La2Te3 (Fddd)

This crystal was built from Sc2Te3 (Fddd) by replacing Sc by La.

PBEsol: plane-wave DFT (VASP), gave the structure
HSE06: hybrid DFT (VASP), at the PBEsol geometry
PET-OMat-S: machine-learned potential, relaxed for itself

Computing times, on virtual CPUs of a shared Intel Xeon server
Method | k-points | One run
PBEsol (VASP) | 3×3×3 | 27 min on 2 CPUs
r2SCAN (VASP) | 3×3×3 | 16 min on 4 CPUs
MGGAC (VASP) | 3×3×3 | 11 min on 4 CPUs
HSEsol (VASP) | 2×2×2 | 13 min on 16 CPUs
HSE06 (VASP) | 2×2×2 | 12 min on 16 CPUs
PET-OMat-S | n/a | under 1 s on 1 CPU
One run is the wall time to compute the 20-atom cell from scratch, at fixed geometry with those k-points, plus any analysis of its bands, orbitals and charges, which differs between methods.

Spin-orbit coupling is left out of the properties listed below, though the crystal holds Te.

The crystal is orthorhombic (Fddd). Its primitive cell in extended XYZ format, in Å:
20
Lattice="4.5862 6.3862 0 -4.5862 6.3862 0 4.5862 0 13.6002" pbc="T T T"
La 2.293 9.579 4.508
La 0 6.386 2.292
La 2.293 9.579 9.093
La 4.586 6.386 11.308
La 2.293 3.193 0.089
La 4.586 6.386 6.711
La 2.293 3.193 13.511
La 0 6.386 6.889
Te 4.525 9.579 6.8
Te -2.231 6.386 0
Te 0.062 9.579 6.8
Te 2.231 6.386 0
Te 2.216 6.396 4.59
Te 0.077 9.57 2.21
Te -2.216 6.377 4.59
Te -0.077 3.203 2.21
Te 6.803 6.377 9.01
Te 4.663 3.203 11.39
Te 2.37 6.396 9.01
Te 4.51 9.57 11.39

La has 6 Te at 3.18 to 3.20 Å.

Band gap (eV): PBEsol gives 1.05, HSE06 gives 1.62
Formation energy (eV/atom): PBEsol gives −1.477, PET-OMat-S gives −1.559
Volume per atom (Å³): PBEsol gives 39.83, PET-OMat-S gives 41.95
Bulk modulus (GPa): PET-OMat-S gives 25
Harmonic-mean electron mass (m_e): PBEsol gives 0.405
Harmonic-mean hole mass (m_e): PBEsol gives 0.56

In PBEsol the gap is indirect; the valence edge is mainly Te p and La f; the conduction edge is mainly La d.

At 0 K, PET-OMat-S finds no imaginary vibration in a supercell of 80 atoms.